Relaxed structures: SrIn2SnO6

In SrIn2SnO6, every Sr atom was replaced by Ca, Ba or Pb. Each began in the structure of SrIn2SnO6, and the atoms and the lattice relaxed within its symmetry.

SrIn2SnO6 (R-3), relaxed in r2SCAN (VASP):
{"group": "R-3", "cell": {"a": 5.544, "c": 17.647}, "sites": [["In", "6c", 0, 0, 0.186], ["O", "18f", 0.0018, 0.641, 0.7712], ["Sn", "3b", 0, 0, 0.5], ["Sr", "3a", 0, 0, 0]]}

CaIn2SnO6 (R-3), relaxed in PBEsol (VASP):
{"group": "R-3", "cell": {"a": 5.516, "c": 16.359}, "sites": [["Ca", "3a", 0, 0, 0], ["In", "6c", 0, 0, 0.1919], ["O", "18f", 0.0072, 0.3684, 0.7662], ["Sn", "3b", 0, 0, 0.5]]}

BaIn2SnO6 (R-3), relaxed in PBEsol (VASP):
{"group": "R-3", "cell": {"a": 5.554, "c": 18.72}, "sites": [["Ba", "3a", 0, 0, 0], ["In", "6c", 0, 0, 0.1816], ["O", "18f", 0.0007, 0.3563, 0.2258], ["Sn", "3b", 0, 0, 0.5]]}

BaIn2SnO6 (R-3), held on the lattice of SrIn2SnO6, relaxed in r2SCAN (VASP):
{"group": "R-3", "cell": {"a": 5.544, "c": 17.647}, "sites": [["Ba", "3a", 0, 0, 0], ["In", "6c", 0, 0, 0.1852], ["O", "18f", 0.0041, 0.3572, 0.2275], ["Sn", "3b", 0, 0, 0.5]]}

BaIn2SnO6 (R-3), held on the lattice of SrIn2SnO6, relaxed in PBEsol (VASP):
{"group": "R-3", "cell": {"a": 5.536, "c": 17.578}, "sites": [["Ba", "3a", 0, 0, 0], ["In", "6c", 0, 0, 0.1852], ["O", "18f", 0.0029, 0.3569, 0.2283], ["Sn", "3b", 0, 0, 0.5]]}
